Relaxed structures: FeCo5Ga6

In FeCo5Ga6, one Ga atom in 12 (next to 6 Co and 2 Fe) was replaced by Si or Cd. All runs used one cell of 24 atoms, in which the atoms and the lattice relaxed.

FeCo5Ga6 (C2/m), relaxed in r2SCAN:
{"group": "C2/m", "cell": {"a": 6.97, "b": 12.062, "c": 4.02, "beta": 125.19}, "sites": [["Co", "2d", 0, 0.5, 0.5], ["Co", "4g", 0, 0.3328, 0], ["Co", "4h", 0, 0.1689, 0.5], ["Fe", "2a", 0, 0, 0], ["Ga", "4i", 0.2483, 0, 0.7483], ["Ga", "8j", 0.2491, 0.1658, 0.2491]]}

FeCo5Ga6 (C2/m), relaxed in PBEsol:
{"group": "C2/m", "cell": {"a": 6.958, "b": 12.043, "c": 4.013, "beta": 125.2}, "sites": [["Co", "2d", 0, 0.5, 0.5], ["Co", "4g", 0, 0.3329, 0], ["Co", "4h", 0, 0.1686, 0.5], ["Fe", "2a", 0, 0, 0], ["Ga", "4i", 0.2486, 0, 0.7485], ["Ga", "8j", 0.2492, 0.166, 0.2492]]}

FeCo5Ga6 (C2/m), relaxed in r2SCAN+SOC:
{"group": "C2/m", "cell": {"a": 6.969, "b": 12.062, "c": 4.019, "beta": 125.19}, "sites": [["Co", "2d", 0, 0.5, 0.5], ["Co", "4g", 0, 0.3328, 0], ["Co", "4h", 0, 0.1689, 0.5], ["Fe", "2a", 0, 0, 0], ["Ga", "4i", 0.2483, 0, 0.7482], ["Ga", "8j", 0.2491, 0.1658, 0.2491]]}

FeCo5Ga6 (C2/m), relaxed in HSE06:
{"group": "C2/m", "cell": {"a": 6.956, "b": 12.046, "c": 4.012, "beta": 125.21}, "sites": [["Co", "2d", 0, 0.5, 0.5], ["Co", "4g", 0, 0.3328, 0], ["Co", "4h", 0, 0.1694, 0.5], ["Fe", "2a", 0, 0, 0], ["Ga", "4i", 0.2476, 0, 0.7476], ["Ga", "8j", 0.2487, 0.1654, 0.2487]]}

FeCo5Ga6 (C2/m), relaxed in HISS:
{"group": "C2/m", "cell": {"a": 6.907, "b": 11.959, "c": 3.985, "beta": 125.22}, "sites": [["Co", "2d", 0, 0.5, 0.5], ["Co", "4g", 0, 0.3329, 0], ["Co", "4h", 0, 0.1692, 0.5], ["Fe", "2a", 0, 0, 0], ["Ga", "4i", 0.2479, 0, 0.7479], ["Ga", "8j", 0.2489, 0.1656, 0.2489]]}

Si substituting for Ga (next to 6 Co and 2 Fe) in FeCo5Ga6 (C2/m), 1 in 12, relaxed in r2SCAN:
24
Lattice="-2.0028 -2.8405 -6.012 2.0028 2.8405 -6.012 4.0043 -5.6801 0" pbc="T T T"
Co 2.002 -2.802 -10.069
Ga 4.004 -4.265 -10.043
Ga -0.012 -1.425 -10.007
Ga 2.013 -4.248 -8.03
Co 0 -2.875 -7.988
Co 4.004 -2.84 -8.038
Ga 2.002 -1.426 -8.007
Co 0.001 -0.001 -8.025
Co 1.945 -5.646 -6.012
Ga 4.004 -4.253 -6.012
Si 0.001 -4.239 -6.012
Fe -1.95 -2.879 -6.012
Fe 1.949 -2.875 -6.012
Ga 4.004 -1.46 -6.012
Ga 0 -1.395 -6.012
Co 2.059 0.031 -6.012
Ga 2.013 -4.248 -3.994
Co 0 -2.875 -4.035
Co 4.004 -2.84 -3.986
Ga 2.002 -1.426 -4.017
Co 0.001 -0.001 -3.999
Ga 4.004 -4.265 -1.981
Co 2.002 -2.802 -1.955
Ga -0.012 -1.425 -2.017

Si substituting for Ga (next to 6 Co and 2 Fe) in FeCo5Ga6 (C2/m), 1 in 12, relaxed in PBEsol:
24
Lattice="-2.0008 -2.8363 -6.0044 2.0008 2.8363 -6.0044 3.9984 -5.6704 0" pbc="T T T"
Co 1.999 -2.797 -10.058
Ga 3.999 -4.257 -10.03
Ga -0.012 -1.423 -9.992
Ga 2.011 -4.241 -8.023
Co -0.001 -2.87 -7.978
Co 3.998 -2.835 -8.025
Ga 2 -1.423 -7.997
Co 0.001 -0.001 -8.013
Co 1.943 -5.637 -6.004
Si 0 -4.234 -6.004
Ga 3.999 -4.247 -6.004
Fe -1.947 -2.875 -6.004
Fe 1.945 -2.871 -6.004
Ga 3.998 -1.457 -6.004
Ga 0 -1.391 -6.004
Co 2.056 0.031 -6.004
Ga 2.011 -4.241 -3.986
Co -0.001 -2.87 -4.03
Co 3.998 -2.835 -3.984
Ga 2 -1.423 -4.011
Co 0.001 -0.001 -3.995
Ga 3.999 -4.257 -1.979
Co 1.999 -2.797 -1.951
Ga -0.012 -1.423 -2.016

Si substituting for Ga (next to 6 Co and 2 Fe) in FeCo5Ga6 (C2/m), 1 in 12, relaxed in r2SCAN+SOC:
24
Lattice="-2.0021 -2.8418 -6.0098 2.0021 2.8418 -6.0098 4.0034 -5.6831 0" pbc="T T T"
Co 2.002 -2.804 -10.065
Ga 4.003 -4.268 -10.04
Ga -0.011 -1.425 -10.003
Ga 2.013 -4.25 -8.027
Co 0 -2.877 -7.986
Co 4.003 -2.842 -8.035
Ga 2.002 -1.427 -8.004
Co 0.001 -0.001 -8.022
Co 1.945 -5.649 -6.01
Ga 4.003 -4.255 -6.01
Si 0.001 -4.241 -6.01
Fe -1.95 -2.88 -6.01
Fe 1.949 -2.876 -6.01
Ga 4.003 -1.461 -6.01
Ga 0 -1.396 -6.01
Co 2.058 0.031 -6.01
Ga 2.013 -4.25 -3.992
Co 0 -2.877 -4.033
Co 4.003 -2.842 -3.985
Ga 2.002 -1.427 -4.016
Co 0.001 -0.001 -3.998
Ga 4.003 -4.268 -1.98
Co 2.002 -2.804 -1.955
Ga -0.011 -1.425 -2.016

Si substituting for Ga (next to 6 Co and 2 Fe) in FeCo5Ga6 (C2/m), 1 in 12, relaxed in HSE06:
24
Lattice="-1.9993 -2.8319 -5.9974 1.9993 2.8319 -5.9974 4.0001 -5.6649 0" pbc="T T T"
Ga 4 -4.255 -10.023
Co 2 -2.795 -10.042
Ga -0.012 -1.421 -9.984
Ga 2.012 -4.235 -8.008
Co 0 -2.869 -7.97
Co 3.999 -2.835 -8.024
Ga 2 -1.423 -7.983
Co 0.001 0 -8.007
Co 1.939 -5.628 -5.997
Si 0.001 -4.22 -5.997
Ga 3.999 -4.239 -5.997
Fe -1.945 -2.872 -5.997
Fe 1.946 -2.868 -5.997
Ga 3.999 -1.462 -5.997
Ga 0.001 -1.391 -5.997
Co 2.06 0.033 -5.997
Ga 2.012 -4.235 -3.987
Co 0 -2.869 -4.025
Co 3.999 -2.835 -3.97
Ga 2 -1.423 -4.012
Co 0.001 0 -3.987
Ga 4 -4.255 -1.971
Co 2 -2.795 -1.952
Ga -0.012 -1.421 -2.01

Si substituting for Ga (next to 6 Co and 2 Fe) in FeCo5Ga6 (C2/m), 1 in 12, relaxed in HISS:
24
Lattice="-1.9854 -2.8111 -5.9561 1.9854 2.8111 -5.9561 3.9719 -5.623 0" pbc="T T T"
Ga 3.972 -4.223 -9.954
Co 1.986 -2.777 -9.971
Ga -0.011 -1.411 -9.915
Ga 1.998 -4.205 -7.952
Co 3.972 -2.815 -7.973
Co 0.001 0.001 -7.951
Co 0 -2.849 -7.915
Ga 1.986 -1.412 -7.929
Co 1.924 -5.586 -5.956
Si 0.001 -4.19 -5.956
Ga 3.971 -4.207 -5.956
Fe -1.934 -2.848 -5.956
Fe 1.935 -2.843 -5.956
Ga 3.971 -1.451 -5.956
Ga 0.001 -1.38 -5.956
Co 2.046 0.033 -5.956
Ga 1.998 -4.205 -3.96
Co 0 -2.849 -3.997
Ga 1.986 -1.412 -3.983
Co 0.001 0.001 -3.962
Co 3.972 -2.815 -3.94
Ga 3.972 -4.223 -1.959
Ga -0.011 -1.411 -1.997
Co 1.986 -2.777 -1.941

Cd substituting for Ga (next to 6 Co and 2 Fe) in FeCo5Ga6 (C2/m), 1 in 12, relaxed in r2SCAN:
24
Lattice="-2.0273 -2.8678 -6.073 2.0273 2.8678 -6.073 4.0539 -5.735 0" pbc="T T T"
Ga 0.002 -1.412 -10.154
Ga 4.054 -4.305 -10.113
Co 2.029 -2.918 -10.038
Co -0.003 -2.818 -8.193
Ga 2.024 -4.309 -8.063
Co 4.055 -2.863 -8.124
Ga 2.027 -1.437 -8.087
Co 0 -0.002 -8.101
Co 2.113 -5.783 -6.073
Cd -0.001 -4.311 -6.073
Ga 4.055 -4.288 -6.073
Fe 2.101 -2.823 -6.073
Fe 6.008 -2.815 -6.073
Ga 0 -1.485 -6.073
Ga 4.054 -1.406 -6.073
Co 1.94 -0.042 -6.073
Ga 2.024 -4.309 -4.083
Ga 2.027 -1.437 -4.059
Co 4.055 -2.863 -4.022
Co -0.003 -2.818 -3.953
Co 0 -0.002 -4.045
Co 2.029 -2.918 -2.108
Ga 4.054 -4.305 -2.033
Ga 0.002 -1.412 -1.992

Cd substituting for Ga (next to 6 Co and 2 Fe) in FeCo5Ga6 (C2/m), 1 in 12, relaxed in PBEsol:
24
Lattice="-2.0221 -2.8628 -6.0587 2.0221 2.8628 -6.0587 4.0467 -5.7273 0" pbc="T T T"
Ga 4.046 -4.299 -10.084
Ga 0.005 -1.41 -10.132
Co 2.025 -2.916 -10.011
Co -0.002 -2.813 -8.172
Co 4.047 -2.86 -8.101
Ga 2.023 -1.434 -8.07
Co 0 -0.003 -8.082
Ga 2.019 -4.306 -8.042
Co 2.112 -5.777 -6.059
Cd 0 -4.304 -6.059
Ga 4.047 -4.285 -6.059
Fe 2.099 -2.818 -6.059
Fe 5.993 -2.811 -6.059
Ga 0.001 -1.486 -6.059
Ga 4.046 -1.396 -6.059
Co 1.934 -0.044 -6.059
Ga 2.019 -4.306 -4.075
Co 4.047 -2.86 -4.016
Ga 2.023 -1.434 -4.047
Co 0 -0.003 -4.036
Co -0.002 -2.813 -3.946
Co 2.025 -2.916 -2.106
Ga 4.046 -4.299 -2.033
Ga 0.005 -1.41 -1.985

Cd substituting for Ga (next to 6 Co and 2 Fe) in FeCo5Ga6 (C2/m), 1 in 12, relaxed in r2SCAN+SOC:
24
Lattice="-2.0273 -2.8668 -6.0736 2.0273 2.8668 -6.0736 4.0545 -5.7336 0" pbc="T T T"
Ga 0.002 -1.412 -10.155
Ga 4.054 -4.304 -10.114
Co 2.029 -2.917 -10.039
Co -0.002 -2.818 -8.194
Ga 2.025 -4.308 -8.063
Co 4.055 -2.863 -8.125
Ga 2.027 -1.437 -8.087
Co 0 -0.002 -8.102
Co 2.113 -5.781 -6.074
Cd -0.001 -4.31 -6.074
Ga 4.055 -4.287 -6.074
Fe 2.101 -2.822 -6.074
Fe 6.009 -2.815 -6.074
Ga 0 -1.485 -6.074
Ga 4.054 -1.406 -6.074
Co 1.94 -0.042 -6.074
Ga 2.025 -4.308 -4.084
Ga 2.027 -1.437 -4.06
Co 4.055 -2.863 -4.022
Co -0.002 -2.818 -3.953
Co 0 -0.002 -4.045
Co 2.029 -2.917 -2.108
Ga 4.054 -4.304 -2.034
Ga 0.002 -1.412 -1.992

Cd substituting for Ga (next to 6 Co and 2 Fe) in FeCo5Ga6 (C2/m), 1 in 12, relaxed in HSE06:
24
Lattice="-2.0244 -2.863 -6.0653 2.0244 2.863 -6.0653 4.047 -5.7246 0" pbc="T T T"
Ga 4.048 -4.3 -10.108
Ga 0.002 -1.408 -10.144
Co 2.025 -2.912 -10.029
Co -0.002 -2.815 -8.188
Ga 2.021 -4.297 -8.05
Co 4.048 -2.857 -8.121
Ga 2.024 -1.437 -8.072
Co 0 -0.002 -8.09
Co 2.107 -5.77 -6.065
Cd -0.001 -4.301 -6.065
Ga 4.048 -4.276 -6.065
Fe 2.094 -2.819 -6.065
Fe 6.001 -2.813 -6.065
Ga 0 -1.484 -6.065
Ga 4.047 -1.411 -6.065
Co 1.939 -0.04 -6.065
Ga 2.021 -4.297 -4.08
Ga 2.024 -1.437 -4.058
Co 4.048 -2.857 -4.01
Co 0 -0.002 -4.041
Co -0.002 -2.815 -3.942
Co 2.025 -2.912 -2.101
Ga 4.048 -4.3 -2.023
Ga 0.002 -1.408 -1.986

Cd substituting for Ga (next to 6 Co and 2 Fe) in FeCo5Ga6 (C2/m), 1 in 12, relaxed in HISS:
24
Lattice="-2.012 -2.84 -6.0287 2.012 2.84 -6.0287 4.0243 -5.6802 0" pbc="T T T"
Ga 0.003 -1.398 -10.081
Ga 4.025 -4.267 -10.045
Co 2.014 -2.889 -9.972
Co -0.002 -2.792 -8.138
Co 4.025 -2.836 -8.069
Ga 2.009 -4.264 -8.005
Ga 2.012 -1.425 -8.025
Co -0.001 -0.001 -8.039
Co 2.095 -5.725 -6.029
Cd -0.001 -4.267 -6.029
Ga 4.025 -4.245 -6.029
Fe 2.082 -2.799 -6.029
Fe 5.967 -2.793 -6.029
Ga 0 -1.47 -6.029
Ga 4.024 -1.399 -6.029
Co 1.928 -0.04 -6.029
Ga 2.009 -4.264 -4.053
Co 4.025 -2.836 -3.988
Ga 2.012 -1.425 -4.032
Co -0.001 -0.001 -4.018
Co -0.002 -2.792 -3.92
Co 2.014 -2.889 -2.086
Ga 4.025 -4.267 -2.012
Ga 0.003 -1.398 -1.977
